Sm2Fe17B3 (R-3m)

The starting structure is Materials Project mp-1190200.

VASP relaxed the atoms and the lattice in PBE, with PBE PAW potentials (B, Fe_pv, Sm_3), a 520 eV cutoff, Gaussian smearing of 0.1 eV and 4×4×4 k-points along the computed cell's own vectors. The spins are collinear and spin–orbit coupling is left out, so no moment has an orbital part. An atom's moment is the part within a sphere round it, so the atoms' moments needn't add up to the cell's. In a test, such moments on V to Ni lay typically 0.2 to 0.4 μB from measured ordered moments.

Computing times, on virtual CPUs of a shared server
Method | k-points | Work | Runs | Total CPU time
PBE (VASP) | 4×4×4 | 1 cell of 22 atoms, relaxed | 2 | 1.7 h
A total includes any relaxation, mostly from another method's geometry, and further runs for band edges, spin states, other properties or references, whose cells and meshes can differ.

The 4f electrons of Sm are frozen in the core, as in Sm³⁺, so no computed moment includes theirs. By Hund's rules the free ion has 0.71 μB, from spin and orbit together, and a crystal's field can lower that. The PBE formation energy is against the pure elements, each relaxed by the same method, and has no fitted corrections. In a test on known compounds, such values lay typically 0.05 eV per atom from measured enthalpies, and over 0.18 in one case of ten. It doesn't show whether the crystal is stable against other compounds.

The crystal is trigonal (R-3m). Its 22-atom cell in extended XYZ format, in Å:
22
Lattice="4.3859 2.5322 4.1641 -4.3859 2.5322 4.1641 0 -5.0644 4.1641" pbc="T T T"
B 0 2.532 4.164
B 2.193 -1.266 4.164
B -2.193 -1.266 4.164
Fe 0 -2.532 2.082
Fe -2.193 1.266 2.082
Fe 2.193 1.266 2.082
Fe -1.937 2.532 4.164
Fe 3.161 0.411 4.164
Fe -1.225 -2.944 4.164
Fe 1.225 -2.944 4.164
Fe -3.161 0.411 4.164
Fe 1.937 2.532 4.164
Fe 0 -2.604 6.36
Fe -2.255 1.302 6.36
Fe 2.255 1.302 6.36
Fe 0 2.604 6.132
Fe 2.255 -1.302 6.132
Fe -2.255 -1.302 6.132
Fe 0 0 11.3
Fe 0 0 1.192
Sm 0 0 8.187
Sm 0 0 4.305

Spin moments in μB, without the 4f electrons of Sm, in the same order of atoms:
PBE: −0.18 −0.18 −0.18 2.46 2.46 2.46 1.85 1.85 1.85 1.85 1.85 1.85 2.19 2.19 2.19 2.19 2.19 2.19 2.64 2.64 −0.27 −0.27

Net spin moment of the 22-atom cell, without the 4f electrons of Sm: PBE gives 34.64 μB
Formation energy: PBE gives −0.057 eV/atom
Volume: PBE gives 12.61 Å³ per atom

In PBE the state given has parallel spins, and no gap or one of under 0.1 eV. Its spins started with sizes of 3 μB on Fe. The crystal was relaxed from a start with parallel spins. No other order was tried, so the true one is left open. The relaxation kept the symmetry of the atoms and their starting spins. Any distortions of under 0.02 Å were then averaged out.